Relaxed structures: Ba2Mg4Sn3Bi

One point defect at a time was put into Ba2Mg4Sn3Bi: Mg vacancy (site 2 of 3); Sn vacancy (5-fold site); Bi-on-Ba antisite. The perfect cell has 30 atoms. Its lattice was held, and the atoms relaxed.

Ba2Mg4Sn3Bi (P-4m2), relaxed in r2SCAN:
{"group": "P-4m2", "cell": {"a": 5.012, "c": 11.941}, "sites": [["Ba", "2g", 0, 0.5, 0.7506], ["Bi", "1d", 0, 0, 0.5], ["Mg", "1a", 0, 0, 0], ["Mg", "1b", 0.5, 0.5, 0], ["Mg", "2g", 0, 0.5, 0.3665], ["Sn", "1c", 0.5, 0.5, 0.5], ["Sn", "2g", 0, 0.5, 0.1328]]}

Ba2Mg4Sn3Bi (P-4m2), relaxed in PBEsol:
{"group": "P-4m2", "cell": {"a": 4.956, "c": 11.874}, "sites": [["Ba", "2g", 0, 0.5, 0.7507], ["Bi", "1d", 0, 0, 0.5], ["Mg", "1a", 0, 0, 0], ["Mg", "1b", 0.5, 0.5, 0], ["Mg", "2g", 0, 0.5, 0.3654], ["Sn", "1c", 0.5, 0.5, 0.5], ["Sn", "2g", 0, 0.5, 0.133]]}

A neutral Mg vacancy (site 2 of 3) in Ba2Mg4Sn3Bi (P-4m2), 30-atom cell, relaxed in r2SCAN:
{"group": "C222", "cell": {"a": 7.088, "b": 21.264, "c": 11.941}, "sites": [["Ba", "4k", 0.25, 0.25, 0.7517], ["Ba", "8l", 0.2431, 0.4186, 0.2379], ["Bi", "2d", 0, 0, 0.5], ["Bi", "4h", 0, 0.3351, 0.5], ["Mg", "2a", 0, 0, 0], ["Mg", "4g", 0, 0.1677, 0], ["Mg", "4g", 0, 0.3337, 0], ["Mg", "4k", 0.25, 0.25, 0.3659], ["Mg", "8l", 0.2457, 0.0837, 0.6385], ["Sn", "2c", 0, 0.5, 0.5], ["Sn", "4h", 0, 0.1664, 0.5], ["Sn", "4k", 0.25, 0.25, 0.1322], ["Sn", "8l", 0.2471, 0.0846, 0.8716]]}

A neutral Mg vacancy (site 2 of 3) in Ba2Mg4Sn3Bi (P-4m2), 30-atom cell, relaxed in PBEsol:
{"group": "C222", "cell": {"a": 7.008, "b": 21.025, "c": 11.874}, "sites": [["Ba", "4k", 0.25, 0.25, 0.7518], ["Ba", "8l", 0.2447, 0.4181, 0.2394], ["Bi", "2d", 0, 0, 0.5], ["Bi", "4h", 0, 0.3353, 0.5], ["Mg", "2a", 0, 0, 0], ["Mg", "4g", 0, 0.1665, 0], ["Mg", "4g", 0, 0.3331, 0], ["Mg", "4k", 0.25, 0.25, 0.3651], ["Mg", "8l", 0.2461, 0.0836, 0.641], ["Sn", "2c", 0, 0.5, 0.5], ["Sn", "4h", 0, 0.1661, 0.5], ["Sn", "4k", 0.25, 0.25, 0.1323], ["Sn", "8l", 0.2459, 0.4176, 0.8736]]}

A neutral Sn vacancy (5-fold site) in Ba2Mg4Sn3Bi (P-4m2), 30-atom cell, relaxed in r2SCAN:
29
Lattice="5.0121 5.0121 0 -5.0121 10.0242 0 0 0 11.9409" pbc="T T T"
Mg -0.014 5.054 0.024
Mg 2.461 7.532 0.025
Mg -2.461 12.517 0.025
Mg 0.014 14.994 0.024
Sn 2.506 5.012 1.54
Sn -2.496 5.001 1.586
Sn -2.516 10.035 1.586
Ba 0 2.506 3.005
Ba -0.02 7.528 3.079
Ba 0.02 12.52 3.079
Mg -2.474 4.98 4.438
Mg 2.506 5.012 4.386
Mg -2.538 10.056 4.438
Sn -2.506 7.518 5.932
Bi 0 10.024 5.937
Bi -0.037 0.114 5.993
Sn 2.406 2.543 6.013
Bi 0.037 4.898 5.993
Sn 2.607 7.481 6.013
Mg 0.024 7.481 7.439
Mg -0.024 12.567 7.439
Mg 0 2.506 7.916
Ba 2.506 5.012 8.849
Ba -2.437 9.949 8.82
Ba 2.437 10.099 8.82
Sn 0.039 7.48 10.286
Sn -0.039 12.569 10.286
Mg -2.506 7.518 11.928
Mg 0 10.024 11.93

A neutral Sn vacancy (5-fold site) in Ba2Mg4Sn3Bi (P-4m2), 30-atom cell, relaxed in PBEsol:
29
Lattice="4.9556 4.9556 0 -4.9556 9.9112 0 0 0 11.8742" pbc="T T T"
Sn 2.478 4.956 1.525
Sn -2.457 4.933 1.56
Sn -2.499 9.934 1.56
Ba 0 2.478 2.967
Ba -0.013 7.433 3.005
Ba 0.013 12.389 3.005
Mg 2.478 4.956 4.35
Mg -2.436 4.916 4.377
Mg -2.52 9.95 4.377
Sn -2.478 7.433 5.88
Bi 0 9.911 5.885
Bi -0.028 0.17 6.008
Sn 2.332 2.511 6.028
Bi 0.028 4.785 6.008
Sn 2.623 7.4 6.028
Mg 0.028 7.388 7.411
Mg -0.028 12.434 7.411
Mg 0 2.478 8.212
Ba 2.478 4.956 8.82
Ba -2.381 9.809 8.783
Ba 2.381 10.014 8.783
Sn 0.045 7.389 10.229
Sn -0.045 12.433 10.229
Mg 0.006 0.039 11.821
Mg 2.445 2.473 11.826
Mg -0.006 4.916 11.821
Mg 2.511 7.439 11.826
Mg -2.478 7.433 11.856
Mg 0 9.911 11.858

A neutral Bi-on-Ba antisite in Ba2Mg4Sn3Bi (P-4m2), 30-atom cell, relaxed in r2SCAN:
30
Lattice="5.0121 5.0121 0 -5.0121 10.0242 0 0 0 11.9409" pbc="T T T"
Mg 2.549 7.514 0.046
Mg 2.411 2.435 0.078
Mg -4.955 10.025 0.056
Sn 2.453 5.002 1.586
Sn -2.455 9.952 1.587
Sn 2.47 10.066 1.597
Bi -0.095 3.381 2.475
Ba -0.032 7.477 3.019
Ba 0.028 12.482 3.007
Mg -2.648 10.173 4.337
Mg -2.364 4.841 4.415
Mg 2.494 4.955 4.363
Sn -2.515 7.516 5.935
Bi -0.026 10.014 5.944
Sn 2.45 7.432 6.009
Sn -2.451 12.524 6.046
Bi -0.032 14.939 6.016
Bi 0.068 5.062 6.087
Mg -0.024 2.464 7.526
Mg -0.053 7.55 7.613
Mg 0.055 12.466 7.652
Ba 2.524 4.967 9.017
Ba -2.537 10.034 8.982
Ba 2.514 9.967 8.953
Sn -0.028 2.438 10.32
Sn 0.031 7.485 10.37
Sn -0.004 12.483 10.447
Mg -0.025 4.963 11.804
Mg -2.459 7.521 11.911
Mg -0.045 9.945 11.899

A neutral Bi-on-Ba antisite in Ba2Mg4Sn3Bi (P-4m2), 30-atom cell, relaxed in PBEsol:
30
Lattice="4.9556 4.9556 0 -4.9556 9.9112 0 0 0 11.8742" pbc="T T T"
Mg 2.511 7.445 0.036
Mg 2.387 2.414 0.077
Mg -4.901 9.933 0.078
Sn 2.435 4.956 1.568
Sn -2.412 9.836 1.582
Sn 2.452 9.951 1.596
Bi -0.076 3.246 2.459
Ba -0.028 7.384 2.998
Ba 0.035 12.338 2.981
Mg 2.456 4.879 4.313
Mg -2.638 10.086 4.299
Mg -2.347 4.782 4.377
Sn -2.495 7.439 5.882
Bi -0.032 9.91 5.897
Bi 0.064 4.995 6.043
Sn 2.422 7.335 5.975
Sn -2.422 12.39 6.035
Bi -0.046 14.768 5.991
Mg -0.029 2.437 7.506
Mg -0.069 7.473 7.565
Mg 0.074 12.32 7.633
Ba -2.509 9.927 8.947
Ba 2.49 9.853 8.906
Ba 2.492 4.914 8.98
Sn -0.029 2.42 10.266
Sn 0.033 7.409 10.294
Sn -0.011 12.359 10.395
Mg -0.027 4.922 11.748
Mg -2.429 7.431 11.834
Mg -0.021 9.84 11.834
